Relaxed structures: VIr

In VIr, one Ir atom in 16 was replaced by Mo, Sb or Pb. All runs used one cell of 32 atoms, in which the atoms and the lattice relaxed.

VIr (P4/mmm), relaxed in SG4 (VASP):
{"group": "P4/mmm", "cell": {"a": 2.72, "c": 3.642}, "sites": [["Ir", "1d", 0.5, 0.5, 0.5], ["V", "1a", 0, 0, 0]]}

VIr (P4/mmm), relaxed in HSEsol (our DFT code):
{"group": "P4/mmm", "cell": {"a": 2.704, "c": 3.605}, "sites": [["Ir", "1d", 0.5, 0.5, 0.5], ["V", "1a", 0, 0, 0]]}

Mo substituting for Ir in VIr (P4/mmm), 1 in 16, relaxed in r2SCAN (our DFT code):
{"group": "I4/mmm", "cell": {"a": 7.773, "c": 14.549}, "sites": [["Ir", "2a", 0, 0, 0], ["Ir", "4c", 0, 0.5, 0], ["Ir", "4d", 0, 0.5, 0.25], ["Ir", "4e", 0, 0, 0.2704], ["Ir", "8f", 0.25, 0.25, 0.25], ["Ir", "8h", 0.2494, 0.2494, 0.5], ["Mo", "2b", 0, 0, 0.5], ["V", "16n", 0, 0.2357, 0.1267], ["V", "16n", 0, 0.2667, 0.3742]]}

Mo substituting for Ir in VIr (P4/mmm), 1 in 16, relaxed in PBEsol (our DFT code):
{"group": "I4/mmm", "cell": {"a": 7.711, "c": 14.556}, "sites": [["Ir", "2a", 0, 0, 0], ["Ir", "4c", 0, 0.5, 0], ["Ir", "4d", 0, 0.5, 0.25], ["Ir", "4e", 0, 0, 0.2661], ["Ir", "8f", 0.25, 0.25, 0.25], ["Ir", "8h", 0.2498, 0.2498, 0.5], ["Mo", "2b", 0, 0, 0.5], ["V", "16n", 0, 0.2384, 0.1265], ["V", "16n", 0, 0.2644, 0.3741]]}

Mo substituting for Ir in VIr (P4/mmm), 1 in 16, relaxed in SG4 (VASP):
{"group": "I4/mmm", "cell": {"a": 7.718, "c": 14.556}, "sites": [["Ir", "2a", 0, 0, 0], ["Ir", "4c", 0, 0.5, 0], ["Ir", "4d", 0, 0.5, 0.25], ["Ir", "4e", 0, 0, 0.2657], ["Ir", "8f", 0.25, 0.25, 0.25], ["Ir", "8h", 0.2499, 0.2499, 0.5], ["Mo", "2b", 0, 0, 0.5], ["V", "16n", 0, 0.2386, 0.1265], ["V", "16n", 0, 0.264, 0.3742]]}

Mo substituting for Ir in VIr (P4/mmm), 1 in 16, relaxed in r2SCAN+SOC (our DFT code):
{"group": "I4/mmm", "cell": {"a": 7.767, "c": 14.562}, "sites": [["Ir", "2a", 0, 0, 0], ["Ir", "4c", 0, 0.5, 0], ["Ir", "4d", 0, 0.5, 0.25], ["Ir", "4e", 0, 0, 0.2706], ["Ir", "8f", 0.25, 0.25, 0.25], ["Ir", "8h", 0.2496, 0.2496, 0.5], ["Mo", "2b", 0, 0, 0.5], ["V", "16n", 0, 0.2357, 0.1268], ["V", "16n", 0, 0.2669, 0.3744]]}

Mo substituting for Ir in VIr (P4/mmm), 1 in 16, relaxed in HSE06 (our DFT code):
{"group": "I4/mmm", "cell": {"a": 7.761, "c": 14.439}, "sites": [["Ir", "2a", 0, 0, 0], ["Ir", "4c", 0, 0.5, 0], ["Ir", "4d", 0, 0.5, 0.25], ["Ir", "4e", 0, 0, 0.2759], ["Ir", "8f", 0.25, 0.25, 0.25], ["Ir", "8h", 0.2478, 0.2478, 0.5], ["Mo", "2b", 0, 0, 0.5], ["V", "16n", 0, 0.2304, 0.1267], ["V", "16n", 0, 0.2699, 0.3741]]}

Mo substituting for Ir in VIr (P4/mmm), 1 in 16, relaxed in HSEsol (our DFT code):
{"group": "I4/mmm", "cell": {"a": 7.701, "c": 14.36}, "sites": [["Ir", "2a", 0, 0, 0], ["Ir", "4c", 0, 0.5, 0], ["Ir", "4d", 0, 0.5, 0.25], ["Ir", "4e", 0, 0, 0.2754], ["Ir", "8f", 0.25, 0.25, 0.25], ["Ir", "8h", 0.2481, 0.2481, 0.5], ["Mo", "2b", 0, 0, 0.5], ["V", "16n", 0, 0.2308, 0.1267], ["V", "16n", 0, 0.2699, 0.3741]]}

Sb substituting for Ir in VIr (P4/mmm), 1 in 16, relaxed in r2SCAN (our DFT code):
{"group": "I4/mmm", "cell": {"a": 7.726, "c": 14.823}, "sites": [["Ir", "2a", 0, 0, 0], ["Ir", "4c", 0, 0.5, 0], ["Ir", "4d", 0, 0.5, 0.25], ["Ir", "4e", 0, 0, 0.2621], ["Ir", "8f", 0.25, 0.25, 0.25], ["Ir", "8h", 0.2486, 0.2486, 0], ["Sb", "2b", 0, 0, 0.5], ["V", "16n", 0, 0.2399, 0.1262], ["V", "16n", 0, 0.2668, 0.3713]]}

Sb substituting for Ir in VIr (P4/mmm), 1 in 16, relaxed in PBEsol (our DFT code):
{"group": "I4/mmm", "cell": {"a": 7.676, "c": 14.793}, "sites": [["Ir", "2a", 0, 0, 0], ["Ir", "4c", 0, 0.5, 0], ["Ir", "4d", 0, 0.5, 0.25], ["Ir", "4e", 0, 0, 0.2591], ["Ir", "8f", 0.25, 0.25, 0.25], ["Ir", "8h", 0.2481, 0.2481, 0], ["Sb", "2b", 0, 0, 0.5], ["V", "16n", 0, 0.2418, 0.126], ["V", "16n", 0, 0.2649, 0.3714]]}

Sb substituting for Ir in VIr (P4/mmm), 1 in 16, relaxed in SG4 (VASP):
{"group": "I4/mmm", "cell": {"a": 7.681, "c": 14.798}, "sites": [["Ir", "2a", 0, 0, 0], ["Ir", "4c", 0, 0.5, 0], ["Ir", "4d", 0, 0.5, 0.25], ["Ir", "4e", 0, 0, 0.2588], ["Ir", "8f", 0.25, 0.25, 0.25], ["Ir", "8h", 0.2482, 0.2482, 0], ["Sb", "2b", 0, 0, 0.5], ["V", "16n", 0, 0.242, 0.126], ["V", "16n", 0, 0.2645, 0.3714]]}

Sb substituting for Ir in VIr (P4/mmm), 1 in 16, relaxed in r2SCAN+SOC (our DFT code):
{"group": "I4/mmm", "cell": {"a": 7.72, "c": 14.841}, "sites": [["Ir", "2a", 0, 0, 0], ["Ir", "4c", 0, 0.5, 0], ["Ir", "4d", 0, 0.5, 0.25], ["Ir", "4e", 0, 0, 0.2622], ["Ir", "8f", 0.25, 0.25, 0.25], ["Ir", "8h", 0.2484, 0.2484, 0], ["Sb", "2b", 0, 0, 0.5], ["V", "16n", 0, 0.2397, 0.1262], ["V", "16n", 0, 0.2669, 0.3714]]}

Sb substituting for Ir in VIr (P4/mmm), 1 in 16, relaxed in HSE06 (our DFT code):
{"group": "I4/mmm", "cell": {"a": 7.704, "c": 14.728}, "sites": [["Ir", "2a", 0, 0, 0], ["Ir", "4c", 0, 0.5, 0], ["Ir", "4d", 0, 0.5, 0.25], ["Ir", "4e", 0, 0, 0.2705], ["Ir", "8f", 0.25, 0.25, 0.25], ["Ir", "8h", 0.2495, 0.2495, 0], ["Sb", "2b", 0, 0, 0.5], ["V", "16n", 0, 0.2339, 0.1264], ["V", "16n", 0, 0.2714, 0.3715]]}

Sb substituting for Ir in VIr (P4/mmm), 1 in 16, relaxed in HSEsol (our DFT code):
{"group": "I4/mmm", "cell": {"a": 7.646, "c": 14.651}, "sites": [["Ir", "2a", 0, 0, 0], ["Ir", "4c", 0, 0.5, 0], ["Ir", "4d", 0, 0.5, 0.25], ["Ir", "4e", 0, 0, 0.2694], ["Ir", "8f", 0.25, 0.25, 0.25], ["Ir", "8h", 0.2494, 0.2494, 0], ["Sb", "2b", 0, 0, 0.5], ["V", "16n", 0, 0.2348, 0.1265], ["V", "16n", 0, 0.271, 0.3716]]}

Pb substituting for Ir in VIr (P4/mmm), 1 in 16, relaxed in r2SCAN (our DFT code):
{"group": "I4/mmm", "cell": {"a": 7.754, "c": 14.792}, "sites": [["Ir", "2a", 0, 0, 0], ["Ir", "4c", 0, 0.5, 0], ["Ir", "4d", 0, 0.5, 0.25], ["Ir", "4e", 0, 0, 0.2643], ["Ir", "8f", 0.25, 0.25, 0.25], ["Ir", "8h", 0.2465, 0.2465, 0], ["Pb", "2b", 0, 0, 0.5], ["V", "16n", 0, 0.2382, 0.1266], ["V", "16n", 0, 0.2698, 0.3713]]}

Pb substituting for Ir in VIr (P4/mmm), 1 in 16, relaxed in PBEsol (our DFT code):
{"group": "I4/mmm", "cell": {"a": 7.703, "c": 14.764}, "sites": [["Ir", "2a", 0, 0, 0], ["Ir", "4c", 0, 0.5, 0], ["Ir", "4d", 0, 0.5, 0.25], ["Ir", "4e", 0, 0, 0.2613], ["Ir", "8f", 0.25, 0.25, 0.25], ["Ir", "8h", 0.2463, 0.2463, 0], ["Pb", "2b", 0, 0, 0.5], ["V", "16n", 0, 0.2401, 0.1264], ["V", "16n", 0, 0.2681, 0.3713]]}

Pb substituting for Ir in VIr (P4/mmm), 1 in 16, relaxed in SG4 (VASP):
{"group": "I4/mmm", "cell": {"a": 7.707, "c": 14.769}, "sites": [["Ir", "2a", 0, 0, 0], ["Ir", "4c", 0, 0.5, 0], ["Ir", "4d", 0, 0.5, 0.25], ["Ir", "4e", 0, 0, 0.2609], ["Ir", "8f", 0.25, 0.25, 0.25], ["Ir", "8h", 0.2463, 0.2463, 0], ["Pb", "2b", 0, 0, 0.5], ["V", "16n", 0, 0.2403, 0.1264], ["V", "16n", 0, 0.2677, 0.3713]]}

Pb substituting for Ir in VIr (P4/mmm), 1 in 16, relaxed in r2SCAN+SOC (our DFT code):
{"group": "I4/mmm", "cell": {"a": 7.746, "c": 14.811}, "sites": [["Ir", "2a", 0, 0, 0], ["Ir", "4c", 0, 0.5, 0], ["Ir", "4d", 0, 0.5, 0.25], ["Ir", "4e", 0, 0, 0.2642], ["Ir", "8f", 0.25, 0.25, 0.25], ["Ir", "8h", 0.2464, 0.2464, 0], ["Pb", "2b", 0, 0, 0.5], ["V", "16n", 0, 0.2381, 0.1266], ["V", "16n", 0, 0.2696, 0.3714]]}

Pb substituting for Ir in VIr (P4/mmm), 1 in 16, relaxed in HSE06 (our DFT code):
{"group": "I4/mmm", "cell": {"a": 7.728, "c": 14.706}, "sites": [["Ir", "2a", 0, 0, 0], ["Ir", "4c", 0, 0.5, 0], ["Ir", "4d", 0, 0.5, 0.25], ["Ir", "4e", 0, 0, 0.2711], ["Ir", "8f", 0.25, 0.25, 0.25], ["Ir", "8h", 0.2472, 0.2472, 0], ["Pb", "2b", 0, 0, 0.5], ["V", "16n", 0, 0.2331, 0.1268], ["V", "16n", 0, 0.2731, 0.3716]]}

Pb substituting for Ir in VIr (P4/mmm), 1 in 16, relaxed in HSEsol (our DFT code):
{"group": "I4/mmm", "cell": {"a": 7.67, "c": 14.625}, "sites": [["Ir", "2a", 0, 0, 0], ["Ir", "4c", 0, 0.5, 0], ["Ir", "4d", 0, 0.5, 0.25], ["Ir", "4e", 0, 0, 0.2701], ["Ir", "8f", 0.25, 0.25, 0.25], ["Ir", "8h", 0.2472, 0.2472, 0], ["Pb", "2b", 0, 0, 0.5], ["V", "16n", 0, 0.2338, 0.1269], ["V", "16n", 0, 0.2728, 0.3717]]}
